Computed properties of BaZn2Ga5 (Immm)

This crystal was built from BaZn2Al5 (Immm) by replacing Al by Ga.

How was it computed?
The geometry is from r2SCAN (500 eV cutoff) under symmetry constraints. Values from PBEsol and the machine-learned potential PET-MAD-S 1.6 follow a separate relaxation.

Computing times, on virtual CPUs of a shared AMD EPYC server
Method | k-points | One run
r2SCAN | 10×10×10 | 3.3 min on 1 CPU
PBEsol | 10×10×10 | 2.1 min on 1 CPU
r2SCAN+SOC | 10×10×10 | 3.2 min on 4 CPUs
HSE06 | 8×8×8 | 2.7 min on 12 CPUs
HSEsol | 8×8×8 | 1.9 min on 12 CPUs
PET-MAD-S 1.6 | n/a | under 1 s on 1 CPU
One run is the wall time to compute the 8-atom cell from scratch, at fixed geometry with those k-points, plus any analysis of its bands, orbitals and charges, which differs between methods.

The density of states is a broadened average over interpolated bands, and can be 20% or more from the value at the Fermi level itself.

Where are the atoms?
The crystal is orthorhombic (Immm). Its primitive cell in fractional coordinates:
a, b, c = 6.587, 6.587, 6.587 Å; α, β, γ = 140.12°, 114.88°, 79.15°
Ga 0.5 0 0.5
Ga 0.5459 0.3631 0.1827
Ga 0.4541 0.6369 0.8173
Ga 0.1804 0.3631 0.8173
Ga 0.8196 0.6369 0.1827
Zn 0.2553 0.7553 0.5
Zn 0.7447 0.2447 0.5
Ba 0 0 0

What is known of its stability?
At 0 K, PET-MAD-S 1.6 finds no imaginary vibration in a supercell of 64 atoms.

What does the calculation predict?
Property | Method and value
Formation energy (eV/atom) | r2SCAN gives −0.248, PBEsol gives −0.250, PET-MAD-S 1.6 gives −0.261
Volume per atom (Å³) | r2SCAN gives 20.22, PBEsol gives 19.73, PET-MAD-S 1.6 gives 20.34
Bulk modulus (GPa) | PET-MAD-S 1.6 gives 53
Density of states within 0.4 eV of E_F (states/eV per atom) | r2SCAN gives 0.25, PBEsol gives 0.28

It has no band gap in r2SCAN, and the states at the Fermi level are mainly Ga p and Ga s. It has none in HSE06 or HSEsol either.